Magnetic moments of RbFeSe2O8 (P321)

The starting structure is Materials Project mp-22038.

Method
VASP relaxed the atoms and the lattice in PBE+U, with PBE PAW potentials (O, Fe_pv, Se, Rb_sv), a 520 eV cutoff, Gaussian smearing of 0.05 eV, U = 5.3 eV on Fe d and 5×5×3 k-points along the computed cell's own vectors. r2SCAN was run once at that geometry, with no U, from the same starting spins. The spins are collinear and spin–orbit coupling is left out, so no moment has an orbital part. An atom's moment is the part within a sphere round it, so the atoms' moments needn't add up to the cell's. In a test, such moments on V to Ni lay typically 0.2 to 0.4 μB from measured ordered moments. In a test, a search of spin orders like the one below ended with antiparallel spins for three in four known antiferromagnets, and with parallel ones for seven in eight ferromagnets.

Computing times, on virtual CPUs of a shared Intel Xeon server
Method | k-points | Work | Runs | Total CPU time
PBE+U (VASP) | 5×5×3 | 1 cell of 12 atoms, relaxed | 14 | 1.8 h
r2SCAN (VASP) | 5×5×3 | 1 cell of 12 atoms, fixed geometry | 1 | 7.5 min
A total includes any relaxation, mostly from another method's geometry, and further runs for band edges, spin states, other properties or references, whose cells and meshes can differ.

A machine-learned potential finds that the relaxed structure, once disturbed, distorts and gains about 43 meV per atom or more. The PBE+U formation energy is against the pure elements, each relaxed by the same method but with no U on Fe. It includes the fitted corrections of Wang et al. (2021) that the Materials Project uses: −0.687 eV for each O and −2.256 eV for each Fe. In a test on known compounds, such values lay typically 0.05 eV per atom from measured enthalpies, and over 0.18 in one case of ten. It doesn't show whether the crystal is stable against other compounds.

Structure
The crystal is trigonal (P321). Its 12-atom cell in JSON:
{"lattice_angstrom": [[5.3077, 0.0, 0.0], [-2.6538, 4.5966, 0.0], [0.0, 0.0, 8.6162]], "species": ["O", "O", "O", "O", "O", "O", "O", "O", "Fe", "Se", "Se", "Rb"], "fractional": [[0.6667, 0.3333, 0.0971], [0.3333, 0.6667, 0.9029], [0.6706, 0.7659, 0.6504], [0.2341, 0.9047, 0.6504], [0.0953, 0.3294, 0.6504], [0.7659, 0.6706, 0.3496], [0.3294, 0.0953, 0.3496], [0.9047, 0.2341, 0.3496], [0.0, 0.0, 0.5], [0.3333, 0.6667, 0.7122], [0.6667, 0.3333, 0.2878], [0.0, 0.0, 0.0]]}

Spin moments in μB, in the same order of atoms:
PBE+U: 0.04 0.04 0.07 0.07 0.07 0.07 0.07 0.07 4.34 0.02 0.02 0.00
r2SCAN: 0.05 0.05 0.09 0.09 0.09 0.09 0.09 0.09 4.18 0.02 0.02 0.00

Results
Property | Method and value
Net spin moment of the 12-atom cell | PBE+U gives 5.00 μB, r2SCAN gives 5.00 μB
Formation energy | PBE+U gives −1.430 eV/atom
Volume | PBE+U gives 17.52 Å³ per atom

In PBE+U the state given has parallel spins, and a gap at the computed k-points. Its spins started with sizes of 5 μB on Fe. The crystal was first relaxed from a start with parallel spins, and two other patterns of signs were then tried at that geometry. The first state is the one given. The nearest other had antiparallel spins that cancel, and lay within 1 meV per atom of Fe of it, above or below. So small a difference leaves the true order open. The relaxation kept the symmetry of the atoms and their starting spins. Any distortions of under 0.02 Å were then averaged out.